Relaxed structures: Ni2V2O7

In Ni2V2O7, one O atom in 21 (2-fold site) was replaced by N, S or Cl. All runs used one cell of 33 atoms, in which the atoms and the lattice relaxed.

Ni2V2O7 (C2/m), spin-polarized, relaxed in r2SCAN+rVV10:
{"group": "C2/m", "cell": {"a": 6.196, "b": 8.482, "c": 4.917, "beta": 100.87}, "sites": [["Ni", "4g", 0, 0.3166, 0], ["O", "2c", 0, 0, 0.5], ["O", "4i", 0.0817, 0.5, 0.2722], ["O", "8j", 0.2323, 0.1699, 0.2062], ["V", "4i", 0.2496, 0.5, 0.6062]]}

Ni2V2O7 (C2/m), spin-polarized, relaxed in B3LYP:
{"group": "C2/m", "cell": {"a": 6.387, "b": 8.638, "c": 4.946, "beta": 102.05}, "sites": [["Ni", "4g", 0, 0.3178, 0], ["O", "2c", 0, 0, 0.5], ["O", "4i", 0.0868, 0.5, 0.2759], ["O", "8j", 0.2308, 0.1645, 0.2071], ["V", "4i", 0.2429, 0, 0.3963]]}

N substituting for O (2-fold site) in Ni2V2O7 (C2/m), 1 in 21, spin-polarized, relaxed in r2SCAN:
{"group": "C2/m", "cell": {"a": 12.539, "b": 8.515, "c": 7.168, "beta": 92.91}, "sites": [["N", "2c", 0, 0, 0.5], ["Ni", "4g", 0, 0.1828, 0], ["Ni", "8j", 0.1693, 0.3176, 0.3367], ["O", "4i", 0.0669, 0, 0.8593], ["O", "4i", 0.1036, 0.5, 0.4822], ["O", "4i", 0.1631, 0.5, 0.8385], ["O", "4i", 0.2254, 0.5, 0.1893], ["O", "8j", 0.0118, 0.3299, 0.2254], ["O", "8j", 0.1607, 0.1686, 0.1124], ["O", "8j", 0.1767, 0.1717, 0.556], ["V", "4i", 0.0462, 0.5, 0.7031], ["V", "4i", 0.1178, 0, 0.6303], ["V", "4i", 0.2148, 0, 0.0324]]}

N substituting for O (2-fold site) in Ni2V2O7 (C2/m), 1 in 21, spin-polarized, relaxed in PBEsol:
{"group": "C2/m", "cell": {"a": 12.408, "b": 8.467, "c": 7.141, "beta": 93.78}, "sites": [["N", "2c", 0, 0, 0.5], ["Ni", "4g", 0, 0.1821, 0], ["Ni", "8j", 0.1692, 0.3184, 0.3358], ["O", "4i", 0.0657, 0, 0.86], ["O", "4i", 0.104, 0.5, 0.4794], ["O", "4i", 0.164, 0.5, 0.8357], ["O", "4i", 0.2235, 0.5, 0.1891], ["O", "8j", 0.0125, 0.3276, 0.2245], ["O", "8j", 0.1594, 0.171, 0.1119], ["O", "8j", 0.1777, 0.1738, 0.5548], ["V", "4i", 0.0445, 0.5, 0.7016], ["V", "4i", 0.1193, 0, 0.6305], ["V", "4i", 0.213, 0, 0.0309]]}

N substituting for O (2-fold site) in Ni2V2O7 (C2/m), 1 in 21, spin-polarized, relaxed in r2SCAN+rVV10:
{"group": "C2/m", "cell": {"a": 12.499, "b": 8.47, "c": 7.159, "beta": 92.94}, "sites": [["N", "2c", 0, 0, 0.5], ["Ni", "4g", 0, 0.1835, 0], ["Ni", "8j", 0.1692, 0.317, 0.3365], ["O", "4i", 0.0666, 0, 0.8597], ["O", "4i", 0.104, 0.5, 0.482], ["O", "4i", 0.1631, 0.5, 0.8388], ["O", "4i", 0.2251, 0.5, 0.1896], ["O", "8j", 0.0117, 0.3287, 0.2264], ["O", "8j", 0.1609, 0.1698, 0.1117], ["O", "8j", 0.1766, 0.1729, 0.5569], ["V", "4i", 0.0463, 0.5, 0.7025], ["V", "4i", 0.1177, 0, 0.6309], ["V", "4i", 0.2147, 0, 0.0316]]}

S substituting for O (2-fold site) in Ni2V2O7 (C2/m), 1 in 21, spin-polarized, relaxed in r2SCAN (doubtful: the cells may differ in a second way, such as a distortion that only some of them made, so their differences needn't come from the stated change):
{"group": "C2", "cell": {"a": 13.087, "b": 8.457, "c": 7.153, "beta": 91.67}, "sites": [["Ni", "2a", 0, 0.0199, 0], ["Ni", "2a", 0, 0.6596, 0], ["Ni", "4c", 0.1219, 0.5442, 0.6585], ["Ni", "4c", 0.1548, 0.1601, 0.6668], ["O", "4c", 0.0048, 0.1651, 0.7763], ["O", "4c", 0.0057, 0.485, 0.1917], ["O", "4c", 0.0647, 0.8411, 0.1507], ["O", "4c", 0.1061, 0.3449, 0.5063], ["O", "4c", 0.1307, 0.984, 0.4948], ["O", "4c", 0.1411, 0.6769, 0.8887], ["O", "4c", 0.1585, 0.0133, 0.8957], ["O", "4c", 0.1801, 0.314, 0.1466], ["O", "4c", 0.2053, 0.6639, 0.4616], ["O", "4c", 0.2396, 0.351, 0.7938], ["S", "2b", 0, 0.6958, 0.5], ["V", "4c", 0.0688, 0.3252, 0.2737], ["V", "4c", 0.1385, 0.826, 0.3652], ["V", "4c", 0.2069, 0.8398, 0.9709]]}

S substituting for O (2-fold site) in Ni2V2O7 (C2/m), 1 in 21, spin-polarized, relaxed in PBEsol (doubtful: the cells may differ in a second way, such as a distortion that only some of them made, so their differences needn't come from the stated change):
{"group": "C2", "cell": {"a": 13.019, "b": 8.377, "c": 7.109, "beta": 90.52}, "sites": [["Ni", "2a", 0, 0.0193, 0], ["Ni", "2a", 0, 0.6604, 0], ["Ni", "4c", 0.1168, 0.547, 0.6554], ["Ni", "4c", 0.1545, 0.1591, 0.6675], ["O", "4c", 0.0054, 0.1633, 0.7775], ["O", "4c", 0.0088, 0.4895, 0.1918], ["O", "4c", 0.0627, 0.8407, 0.1497], ["O", "4c", 0.1051, 0.3454, 0.5138], ["O", "4c", 0.1294, 0.987, 0.4943], ["O", "4c", 0.1381, 0.6749, 0.8822], ["O", "4c", 0.1576, 0.0162, 0.8943], ["O", "4c", 0.1819, 0.3119, 0.1553], ["O", "4c", 0.2045, 0.6634, 0.4649], ["O", "4c", 0.2402, 0.3453, 0.7981], ["S", "2b", 0, 0.6957, 0.5], ["V", "4c", 0.0678, 0.3248, 0.2787], ["V", "4c", 0.1402, 0.8275, 0.3623], ["V", "4c", 0.2049, 0.8383, 0.9671]]}

S substituting for O (2-fold site) in Ni2V2O7 (C2/m), 1 in 21, spin-polarized, relaxed in r2SCAN+rVV10 (doubtful: the cells may differ in a second way, such as a distortion that only some of them made, so their differences needn't come from the stated change):
{"group": "C2", "cell": {"a": 13.015, "b": 8.425, "c": 7.131, "beta": 91.78}, "sites": [["Ni", "2a", 0, 0.02, 0], ["Ni", "2a", 0, 0.6595, 0], ["Ni", "4c", 0.1241, 0.5422, 0.6607], ["Ni", "4c", 0.1543, 0.1605, 0.6677], ["O", "4c", 0.0043, 0.4842, 0.1905], ["O", "4c", 0.0046, 0.1633, 0.7754], ["O", "4c", 0.065, 0.841, 0.1512], ["O", "4c", 0.1063, 0.3448, 0.506], ["O", "4c", 0.1293, 0.983, 0.4987], ["O", "4c", 0.1416, 0.6773, 0.89], ["O", "4c", 0.1589, 0.0157, 0.8975], ["O", "4c", 0.1797, 0.3146, 0.144], ["O", "4c", 0.2065, 0.6626, 0.4623], ["O", "4c", 0.2386, 0.355, 0.7904], ["S", "2b", 0, 0.6929, 0.5], ["V", "4c", 0.0687, 0.3249, 0.2731], ["V", "4c", 0.1382, 0.8252, 0.368], ["V", "4c", 0.2069, 0.8413, 0.9736]]}

S substituting for O (2-fold site) in Ni2V2O7 (C2/m), 1 in 21, spin-polarized, relaxed in HSE06 (doubtful: the cells may differ in a second way, such as a distortion that only some of them made, so their differences needn't come from the stated change):
{"group": "C2", "cell": {"a": 13.163, "b": 8.519, "c": 7.182, "beta": 91.96}, "sites": [["Ni", "2a", 0, 0.0194, 0], ["Ni", "2a", 0, 0.66, 0], ["Ni", "4c", 0.1208, 0.5472, 0.6541], ["Ni", "4c", 0.156, 0.16, 0.6644], ["O", "4c", 0.0043, 0.1692, 0.777], ["O", "4c", 0.0065, 0.4838, 0.194], ["O", "4c", 0.0646, 0.8412, 0.1507], ["O", "4c", 0.1062, 0.3447, 0.501], ["O", "4c", 0.134, 0.9821, 0.4872], ["O", "4c", 0.1427, 0.6783, 0.8886], ["O", "4c", 0.159, 0.007, 0.8925], ["O", "4c", 0.1793, 0.3147, 0.1455], ["O", "4c", 0.2032, 0.6661, 0.4573], ["O", "4c", 0.2416, 0.347, 0.7984], ["S", "2b", 0, 0.7016, 0.5], ["V", "4c", 0.069, 0.3262, 0.2718], ["V", "4c", 0.138, 0.826, 0.361], ["V", "4c", 0.2079, 0.838, 0.9676]]}

S substituting for O (2-fold site) in Ni2V2O7 (C2/m), 1 in 21, spin-polarized, relaxed in B3LYP (doubtful: the cells may differ in a second way, such as a distortion that only some of them made, so their differences needn't come from the stated change):
{"group": "C2", "cell": {"a": 13.5, "b": 8.544, "c": 7.255, "beta": 92.87}, "sites": [["Ni", "2a", 0, 0.0216, 0], ["Ni", "2a", 0, 0.6625, 0], ["Ni", "4c", 0.1181, 0.5513, 0.6513], ["Ni", "4c", 0.1628, 0.1598, 0.6608], ["O", "4c", 0.0079, 0.4859, 0.1953], ["O", "4c", 0.0084, 0.1705, 0.7794], ["O", "4c", 0.0572, 0.8447, 0.1546], ["O", "4c", 0.1053, 0.3445, 0.5027], ["O", "4c", 0.1359, 0.9889, 0.4772], ["O", "4c", 0.1426, 0.679, 0.8875], ["O", "4c", 0.1676, 0.0024, 0.8836], ["O", "4c", 0.1737, 0.303, 0.1497], ["O", "4c", 0.1989, 0.6688, 0.4554], ["O", "4c", 0.2465, 0.3403, 0.8061], ["S", "2b", 0, 0.708, 0.5], ["V", "4c", 0.066, 0.3245, 0.2737], ["V", "4c", 0.1348, 0.8295, 0.3552], ["V", "4c", 0.2157, 0.8328, 0.9564]]}

Cl substituting for O (2-fold site) in Ni2V2O7 (C2/m), 1 in 21, spin-polarized, relaxed in r2SCAN (doubtful: the cells may differ in a second way, such as a distortion that only some of them made, so their differences needn't come from the stated change):
{"group": "C2", "cell": {"a": 13.084, "b": 8.47, "c": 7.147, "beta": 90.56}, "sites": [["Cl", "2b", 0, 0.6979, 0.5], ["Ni", "2a", 0, 0.0203, 0], ["Ni", "2a", 0, 0.6562, 0], ["Ni", "4c", 0.1288, 0.5353, 0.6647], ["Ni", "4c", 0.1481, 0.1595, 0.6649], ["O", "4c", 0.0007, 0.1621, 0.2245], ["O", "4c", 0.003, 0.4849, 0.194], ["O", "4c", 0.0702, 0.8362, 0.1517], ["O", "4c", 0.107, 0.3435, 0.504], ["O", "4c", 0.1334, 0.9776, 0.4993], ["O", "4c", 0.1409, 0.6809, 0.8793], ["O", "4c", 0.1558, 0.0226, 0.8934], ["O", "4c", 0.1801, 0.3223, 0.1401], ["O", "4c", 0.2056, 0.6615, 0.4574], ["O", "4c", 0.2357, 0.3706, 0.7869], ["V", "4c", 0.0711, 0.327, 0.27], ["V", "4c", 0.1512, 0.8286, 0.3587], ["V", "4c", 0.1995, 0.8472, 0.9719]]}

Cl substituting for O (2-fold site) in Ni2V2O7 (C2/m), 1 in 21, spin-polarized, relaxed in PBEsol (doubtful: the cells may differ in a second way, such as a distortion that only some of them made, so their differences needn't come from the stated change):
{"group": "C2", "cell": {"a": 13.001, "b": 8.379, "c": 7.101, "beta": 90.44}, "sites": [["Cl", "2b", 0, 0.6933, 0.5], ["Ni", "2a", 0, 0.018, 0], ["Ni", "2a", 0, 0.6576, 0], ["Ni", "4c", 0.1284, 0.5373, 0.6655], ["Ni", "4c", 0.149, 0.1573, 0.6644], ["O", "4c", 0.0007, 0.1588, 0.7766], ["O", "4c", 0.0012, 0.4862, 0.1913], ["O", "4c", 0.0672, 0.8364, 0.1521], ["O", "4c", 0.106, 0.3433, 0.5098], ["O", "4c", 0.1308, 0.9788, 0.501], ["O", "4c", 0.14, 0.6836, 0.8796], ["O", "4c", 0.1579, 0.0233, 0.8921], ["O", "4c", 0.1796, 0.3245, 0.1443], ["O", "4c", 0.206, 0.6594, 0.4594], ["O", "4c", 0.2369, 0.3722, 0.7896], ["V", "4c", 0.0675, 0.3265, 0.2751], ["V", "4c", 0.1489, 0.8277, 0.359], ["V", "4c", 0.2037, 0.8474, 0.9701]]}

Cl substituting for O (2-fold site) in Ni2V2O7 (C2/m), 1 in 21, spin-polarized, relaxed in r2SCAN+rVV10 (doubtful: the cells may differ in a second way, such as a distortion that only some of them made, so their differences needn't come from the stated change):
{"group": "C2", "cell": {"a": 13.032, "b": 8.435, "c": 7.124, "beta": 90.58}, "sites": [["Cl", "2b", 0, 0.6969, 0.5], ["Ni", "2a", 0, 0.0203, 0], ["Ni", "2a", 0, 0.6563, 0], ["Ni", "4c", 0.1294, 0.5353, 0.6652], ["Ni", "4c", 0.1484, 0.1601, 0.6663], ["O", "4c", 0.0006, 0.1606, 0.2255], ["O", "4c", 0.0024, 0.4847, 0.1933], ["O", "4c", 0.0696, 0.8366, 0.1525], ["O", "4c", 0.1069, 0.3436, 0.5046], ["O", "4c", 0.1325, 0.9774, 0.5018], ["O", "4c", 0.1411, 0.6809, 0.88], ["O", "4c", 0.1565, 0.0247, 0.8958], ["O", "4c", 0.1798, 0.3223, 0.1396], ["O", "4c", 0.2059, 0.6606, 0.4582], ["O", "4c", 0.2353, 0.3708, 0.7856], ["V", "4c", 0.0708, 0.3267, 0.2703], ["V", "4c", 0.1506, 0.8284, 0.3602], ["V", "4c", 0.1998, 0.8478, 0.9732]]}
